Monoclinic Sr3GdMn4O12 from first principles

The starting structure is that of Ca3HoMn4O12 (Pm), with Ho replaced by Gd, and Ca replaced by Sr.

VASP relaxed the atoms and the lattice in PBE+U, with PBE PAW potentials (O, Mn_pv, Sr_sv, Gd), a 520 eV cutoff, Gaussian smearing of 0.05 eV, U = 3.9 eV on Mn d, U = 6 eV on Gd f and 4×3×4 k-points along the computed cell's own vectors. The spins are collinear and spin–orbit coupling is left out, so no moment has an orbital part. An atom's moment is the part within a sphere round it, so the atoms' moments needn't add up to the cell's. In a test, such moments on V to Ni lay typically 0.2 to 0.4 μB from measured ordered moments. In a test, a search of spin orders like the one below ended with antiparallel spins for three in four known antiferromagnets, and with parallel ones for seven in eight ferromagnets.

Computing times, on virtual CPUs of a shared server
Method | k-points | Work | Runs | Total CPU time
PBE+U (VASP) | 4×3×4 | 1 cell of 20 atoms, relaxed | 8 | 4.7 h
A total includes any relaxation, mostly from another method's geometry, and further runs for band edges, spin states, other properties or references, whose cells and meshes can differ.

The PBE+U formation energy is against the pure elements, each relaxed by the same method but with no U on Mn. It includes the fitted corrections of Wang et al. (2021) that the Materials Project uses: −0.687 eV for each O and −1.668 eV for each Mn. In a test on known compounds, such values lay typically 0.05 eV per atom from measured enthalpies, and over 0.18 in one case of ten. It doesn't show whether the crystal is stable against other compounds.

Net spin moment of the 20-atom cell: PBE+U gives 20.00 μB
Formation energy: PBE+U gives −2.605 eV/atom
Volume: PBE+U gives 11.68 Å³ per atom

In PBE+U the state given has parallel spins, and no gap or one of under 0.1 eV. Its spins started with sizes of 5 μB on Mn and 7 μB on Gd. The crystal was first relaxed from a start with parallel spins, and two other patterns of signs were then tried at that geometry. The first state is the one given. The nearest other had antiparallel spins that don't cancel, with a net moment of 6.00 μB for this cell, and lay 3 meV per atom of Gd or Mn above it. So small a difference leaves the true order open. The relaxation kept the symmetry of the atoms and their starting spins. Any distortions of under 0.02 Å were then averaged out.

The crystal is monoclinic, Pm (No. 6), with a = 5.466 Å, b = 7.807 Å, c = 5.474 Å, β = 90.3°. These and the sites are of the conventional cell, and the computed one has 20 atoms.

Element | Site | Position | Spin moment in PBE+U (μB)
O | 1b | 0.5433, 1/2, 0.9819 | −0.09
O | 1b | 0.9306, 1/2, 0.4972 | −0.10
O | 1a | 0.4535, 0, 0.0028 | −0.06
O | 1a | 0.0417, 0, 0.5036 | −0.06
O | 2c | 0.2332, 0.2847, 0.7662 | −0.08
O | 2c | 0.2863, 0.2885, 0.2855 | −0.09
O | 2c | 0.7804, 0.2279, 0.2195 | −0.08
O | 2c | 0.7189, 0.2359, 0.7181 | −0.08
Mn | 2c | 0.9986, 0.2506, 0.4996 | 3.42
Mn | 2c | 0.5007, 0.2502, 0.0048 | 3.41
Sr | 1b | 0.0019, 1/2, 0.0198 | 0.01
Sr | 1a | 0.5033, 0, 0.4854 | 0.01
Sr | 1a | 0.9929, 0, 0.9796 | 0.00
Gd | 1b | 0.4967, 1/2, 0.5420 | 6.86